Orthorhombic NaBiTi2O6 from first principles

This crystal was modelled from NaBiHf2O6 (Imm2; itself a constructed crystal) by replacing Hf by Ti.

How was it computed?
The geometry is from r2SCAN (our DFT code, 500 eV cutoff) under symmetry constraints. Values from the hybrid HSE06 (our DFT code) and PBEsol (our DFT code) follow a separate relaxation.

Computing times, on virtual CPUs of a shared AMD EPYC server
Method | k-points | One run
r2SCAN (our DFT code) | 6×6×6 | 46 s on 1 CPU
r2SCAN (VASP) | 6×6×6 | not given
PBEsol (our DFT code) | 6×6×6 | 29 s on 1 CPU
MS2 (VASP) | 6×6×6 | not given
HSE06 (our DFT code) | 6×6×6 | 57 s on 4 CPUs
DD-RSH-CAM+SOC (our DFT code) | 4×4×4 | 3.6 min on 4 CPUs
One run is the wall time to compute the 10-atom cell from scratch, at fixed geometry with those k-points, plus any analysis of its bands, orbitals and charges, which differs between methods. One run of DD-RSH-CAM+SOC (our DFT code) leaves out the run for its permittivity.

A machine-learned potential finds that this structure, once disturbed, distorts and gains at least 15 meV per atom. Spin-orbit coupling is left out of the properties listed below, though the crystal holds Bi. A review of the runs doubts the band gap and volume per atom from HSE06 (our DFT code), as this method may have relaxed the cell to another structure than the given one.

Where are the atoms?
data_NaBiTi2O6
_symmetry_space_group_name_H-M 'Imm2'
_symmetry_Int_Tables_number 44
_cell_length_a 5.508
_cell_length_b 7.552
_cell_length_c 5.553
_cell_angle_alpha 90
_cell_angle_beta 90
_cell_angle_gamma 90
loop_
_atom_site_label
_atom_site_fract_x
_atom_site_fract_y
_atom_site_fract_z
O1 0 0 0.5745
O2 0 0.5 0.435
O3 0.256 0.2048 0.259
Na1 0 0 0.9903
Ti1 0 0.2453 0.4784
Bi1 0.5 0 0.4478

What is known of its stability?
At 0 K, PBEsol finds it unstable, with imaginary vibration at the zone centre (down to 77i cm⁻¹).

What does the calculation predict?
Band gap (eV): r2SCAN gives 2.75, HSE06 gives 4.12, PBEsol gives 2.32
Formation energy (eV/atom): r2SCAN gives −2.632, HSE06 gives −2.493, PBEsol gives −2.488
Volume per atom (Å³): r2SCAN gives 11.55, HSE06 gives 12.02, PBEsol gives 11.40
Harmonic-mean hole mass (m_e): r2SCAN gives 1.40, PBEsol gives 1.37
Long-wavelength refractive index: PBEsol gives 2.70

In r2SCAN the gap is indirect; the valence edge is mainly O p; the conduction edge is mainly Ti d.

What has been measured?
A sample of this composition has been made, with a cell that fits R3c (Liu et al., 2015).